C14Cl8S2 (P21/c)

C14Cl8S2 was modelled from C14H8S2 (P21/c) by replacing H by Cl.

HSE06+D3: hybrid DFT (VASP), gave the structure
r2SCAN+D3(BJ): meta-GGA DFT (our DFT code), relaxed for itself
SevenNet-l3i5+D3(BJ): machine-learned potential, relaxed for itself

Computing times, on virtual CPUs of a shared AMD EPYC server
Method | k-points | One run
HSE06+D3 (VASP) | 2×2×2 | not given
r2SCAN+D3(BJ) (our DFT code) | 2×3×2 | 86 s on 2 CPUs
LMBJ (VASP) | 2×3×2 | not given
r2SCAN+rVV10 (VASP) | 2×3×2 | not given
B3PW91 (VASP) | 1×2×1 | not given
SevenNet-l3i5+D3(BJ) | n/a | 1.3 s on 1 CPU
One run is the wall time to compute the 48-atom cell from scratch, at fixed geometry with those k-points, plus any analysis of its bands, orbitals and charges, which differs between methods. Semilocal runs correct the energies, forces and stresses of HSE06+D3 (VASP) for a coarse k-mesh, and a single run's time leaves them out.

An atom moved by 1.4 Å as the cell relaxed, so its bonds may not be those that it was built with. The cell's proportions changed by 90% as it relaxed. The formation energy's elemental references include diamond-cubic C and the S8 molecule. HSE06+D3 (VASP): In tests on layered crystals, this functional mostly had a layer's own lattice within 1%, but put the layers 2 to 3% too far apart. The HSE06+D3 k-mesh is coarse, which can put its gap about 0.05 eV off. A review of the runs doubts the band gap from B3PW91 (VASP), as the step to a band edge, which was taken from another method's bands, may not hold here.

data_C14Cl8S2
_symmetry_space_group_name_H-M 'P21/c'
_symmetry_Int_Tables_number 14
_cell_length_a 12.368
_cell_length_b 8.8
_cell_length_c 8.391
_cell_angle_alpha 90
_cell_angle_beta 104.91
_cell_angle_gamma 90
loop_
_atom_site_label
_atom_site_fract_x
_atom_site_fract_y
_atom_site_fract_z
Cl1 0.3812 0.894 0.0723
Cl2 0.1599 0.8583 0.1814
Cl3 0.0656 0.5389 0.2176
Cl4 0.1846 0.2508 0.1214
C1 0.4867 0.5745 0.0123
C2 0.338 0.4449 0.0707
C3 0.385 0.5895 0.0606
C4 0.3282 0.7184 0.0936
C5 0.2291 0.7023 0.1403
C6 0.1843 0.5568 0.1534
C7 0.2379 0.4282 0.1155
S1 0.4161 0.2982 0.0218

Property | HSE06+D3 | r2SCAN+D3(BJ) | SevenNet-l3i5+D3(BJ)
Band gap (eV) | 3.10 | 2.35 | n/a
Formation energy (eV/atom) | n/a | −0.080 | −0.064
Volume per atom (Å³) | 18.39 | 17.23 | 16.95
Bulk modulus (GPa) | n/a | n/a | 14

In HSE06+D3 the gap is direct; the valence edge is mainly C p, S p and Cl p; the conduction edge is mainly C p.

At 0 K, rVV10 in our DFT code finds a vibration that is very soft or unstable.